Relaxed structures: Nb4AlC3

The amount of Hf in Nb4AlC3 was varied, by putting it in place of one Nb atom (3-fold site) in cells of 48 and 16 atoms. In each cell the atoms and the lattice relaxed.

Hf substituting for Nb (3-fold site) in Nb4AlC3 (P63/mmc), 4.17% Hf, relaxed in PBE (Quantum ESPRESSO):
{"group": "P31m", "cell": {"a": 5.452, "c": 24.346}, "sites": [["Al", "3c", 0, 0.333, 0.2502], ["Al", "3c", 0, 0.6492, 0.7488], ["C", "1a", 0, 0, 0.0013], ["C", "1a", 0, 0, 0.4996], ["C", "2b", "1/3", "2/3", 0.0008], ["C", "2b", "1/3", "2/3", 0.4995], ["C", "3c", 0, 0.332, 0.6076], ["C", "3c", 0, 0.334, 0.8928], ["C", "3c", 0, 0.6666, 0.3915], ["C", "3c", 0, 0.6666, 0.1088], ["Hf", "1a", 0, 0, 0.8401], ["Nb", "1a", 0, 0, 0.1573], ["Nb", "1a", 0, 0, 0.3432], ["Nb", "1a", 0, 0, 0.6573], ["Nb", "2b", "1/3", "2/3", 0.1573], ["Nb", "2b", "1/3", "2/3", 0.3431], ["Nb", "2b", "1/3", "2/3", 0.6554], ["Nb", "2b", "1/3", "2/3", 0.8441], ["Nb", "3c", 0, 0.3332, 0.0555], ["Nb", "3c", 0, 0.3334, 0.4447], ["Nb", "3c", 0, 0.6673, 0.5545], ["Nb", "3c", 0, 0.6684, 0.9458]]}

Hf substituting for Nb (3-fold site) in Nb4AlC3 (P63/mmc), 12.5% Hf, relaxed in PBE (Quantum ESPRESSO):
16
Lattice="3.1563 0 0 -1.5782 2.7334 0 0 0 24.4335" pbc="T T T"
C 0 0 0.078
Nb 0 1.822 1.382
C 1.578 0.911 2.687
Nb 0 0 3.879
Al 0 1.822 6.12
Nb 0 0 8.371
C 1.578 0.911 9.551
Nb 0 1.822 10.841
C 0 0 12.173
Nb 1.578 0.911 13.514
C 0 1.822 14.805
Nb 0 0 15.977
Al 1.578 0.911 18.237
Hf 0 0 20.598
C 0 1.822 21.877
Nb 1.578 0.911 23.16
